TiSn4S8Se2 (C2/m)

The starting structure is that of SnS2 (P-3m1), with 1/5 of the S replaced by Se and 1/5 of the Sn replaced by Ti in one ordered arrangement.

r2SCAN+D3(BJ): meta-GGA DFT (VASP), gave the structure
HSE06+D3(BJ): hybrid DFT (VASP), at the r2SCAN+D3(BJ) geometry
rev-vdW-DF2: plane-wave DFT (VASP), relaxed for itself

Computing times, on virtual CPUs of a shared Intel Xeon server
Method | k-points | One run
r2SCAN+D3(BJ) (VASP) | 7×3×7 | not given
r2SCAN+D3(BJ) (GPAW) | 7×3×7 | 26 min on 8 CPUs
rev-vdW-DF2 (VASP) | 7×3×7 | not given
TM (VASP) | 7×3×7 | not given
HSE06+D3(BJ) (VASP) | 4×2×4 | not given
One run is the wall time to compute the 15-atom cell from scratch, at fixed geometry with those k-points, plus any analysis of its bands, orbitals and charges, which differs between methods.

The formation energy's elemental references include the S8 molecule.

The crystal is monoclinic (C2/m). Its primitive cell in POSCAR format:
TiSn4S8Se2
1.0
0 3.6392 0
-2.0485 0 8.4257
11.3125 -1.8196 -0.1747
S Ti Se Sn
8 1 2 4
Direct
0.5842 0.5869 0.1685
0.0143 0.1992 0.0286
0.9857 0.8008 0.9714
0.4158 0.4131 0.8315
0.8156 0.613 0.6312
0.7845 0.1862 0.569
0.2155 0.8138 0.431
0.1844 0.387 0.3688
0.5 0 0
0.3831 0.9688 0.7663
0.6169 0.0312 0.2337
0.7002 0.6014 0.4005
0.0993 0.8005 0.1987
0.9007 0.1995 0.8013
0.2998 0.3986 0.5995

At 0 K, the machine-learned potential PET-OMAD-S+D3(BJ) finds no imaginary vibration in a supercell of 30 atoms.

Property | r2SCAN+D3(BJ) | HSE06+D3(BJ) | rev-vdW-DF2
Band gap (eV) | 0.44 | 0.89 | 0.07
Formation energy (eV/atom) | −0.705 | n/a | −0.620
Volume per atom (Å³) | 23.04 | n/a | 23.02
Harmonic-mean electron mass (m_e) | 1.139 | n/a | n/a

In r2SCAN+D3(BJ) the gap is indirect; the valence edge is mainly Se p and S p; the conduction edge is mainly Ti d and Sn s. The machine-learned potential PET-OMAD-S+D3(BJ) disagrees on the volume per atom, giving 20.85 Å³.